Crystal record: Fe3SSe2 (P63/mmc)

This crystal was derived from Fe3SSe2 (P-6m2; itself made from FeSe by substitution) by rearranging the S and Se atoms into a pattern of space group P63/mmc.

Structure relaxed by PBE in the program VASP.

Computing times, on virtual CPUs of a shared server
Method | k-points | One run
PBE (VASP) | 10×10×2 | 2.7 min on 8 CPUs
One run is the wall time to compute the 12-atom cell from scratch, at fixed geometry with those k-points, plus any analysis of its bands, orbitals and charges, which differs between methods.

The density of states is a broadened average over interpolated bands, and can be 20% or more from the value at the Fermi level itself. The formation energy's elemental references include the S8 molecule. The spins were started parallel, and another order may lie lower.

The crystal is hexagonal (P63/mmc). Its primitive cell in POSCAR format:
Fe3SSe2
1.0
3.223 0 -1.8608
-3.223 0 -1.8608
0 15.3604 0
S Se Fe
2 4 6
Direct
0 0 0.8388
0.3333 0.6667 0.3388
0 0 0.1662
0.3333 0.6667 0.0113
0.3333 0.6667 0.6662
0 0 0.5113
0.6667 0.3333 0.7616
0.6667 0.3333 0.9159
0.6667 0.3333 0.0888
0.6667 0.3333 0.2616
0.6667 0.3333 0.4159
0.6667 0.3333 0.5888

Method | Formation energy (eV/atom) | Spin moment per atom (μB) | Volume per atom (Å³) | Density of states within 0.4 eV of E_F (states/eV per atom)
PBE | −0.116 | 1.17 | 15.35 | 1.09

It has no band gap in PBE, and the states at the Fermi level are mainly Fe d. The machine-learned potential SevenNet-l3i5 has no result, as it relaxes the crystal to another structure.